Relaxed structures: NbMoS3Se

A uniaxial stress strained NbMoS3Se along [1-100]. Positive strain is tensile. The atoms and the rest of the lattice relaxed, so that the only stress is the imposed one.

NbMoS3Se (P3m1), -1% uniaxial strain along [1-100], relaxed in PBE+D3(BJ) (VASP):
{"group": "Cm", "cell": {"a": 5.587, "b": 3.267, "c": 12.089, "beta": 90.01}, "sites": [["Mo", "2a", 0.1665, 0.5, 0.2574], ["Nb", "2a", 0.3333, 0, 0.7478], ["S", "2a", 0.1678, 0.5, 0.6171], ["S", "2a", 0.1678, 0.5, 0.8789], ["S", "2a", 0.3323, 0, 0.3822], ["Se", "2a", 0.3323, 0, 0.1166]]}

NbMoS3Se (P3m1), -0.5% uniaxial strain along [1-100], relaxed in PBE+D3(BJ) (VASP):
{"group": "Cm", "cell": {"a": 5.615, "b": 3.263, "c": 12.082, "beta": 90.01}, "sites": [["Mo", "2a", 0.1667, 0.5, 0.2574], ["Nb", "2a", 0.3332, 0, 0.7478], ["S", "2a", 0.167, 0.5, 0.6171], ["S", "2a", 0.1671, 0.5, 0.8787], ["S", "2a", 0.333, 0, 0.3822], ["Se", "2a", 0.3329, 0, 0.1168]]}

NbMoS3Se (P3m1), +0.5% uniaxial strain along [1-100], relaxed in PBE+D3(BJ) (VASP):
{"group": "Cm", "cell": {"a": 5.671, "b": 3.254, "c": 12.068, "beta": 90.01}, "sites": [["Mo", "2a", 0.3334, 0, 0.2574], ["Nb", "2a", 0.1665, 0.5, 0.7478], ["S", "2a", 0.1663, 0.5, 0.382], ["S", "2a", 0.3337, 0, 0.6173], ["S", "2a", 0.3337, 0, 0.8786], ["Se", "2a", 0.1663, 0.5, 0.1169]]}

NbMoS3Se (P3m1), +1% uniaxial strain along [1-100], relaxed in PBE+D3(BJ) (VASP):
{"group": "Cm", "cell": {"a": 5.699, "b": 3.249, "c": 12.061, "beta": 90.02}, "sites": [["Mo", "2a", 0.3334, 0, 0.2574], ["Nb", "2a", 0.1664, 0.5, 0.7478], ["S", "2a", 0.166, 0.5, 0.3819], ["S", "2a", 0.3341, 0, 0.6174], ["S", "2a", 0.3342, 0, 0.8785], ["Se", "2a", 0.1659, 0.5, 0.117]]}

NbMoS3Se (P3m1), +1% uniaxial strain along [1-100], other dimensions held, relaxed in PBE+D3(BJ) (VASP):
{"group": "Cm", "cell": {"a": 5.699, "b": 3.258, "c": 12.075, "beta": 90.0}, "sites": [["Mo", "2a", 0.3334, 0, 0.2575], ["Nb", "2a", 0.1664, 0.5, 0.7478], ["S", "2a", 0.1661, 0.5, 0.3816], ["S", "2a", 0.3339, 0, 0.8782], ["S", "2a", 0.334, 0, 0.6176], ["Se", "2a", 0.1662, 0.5, 0.1173]]}
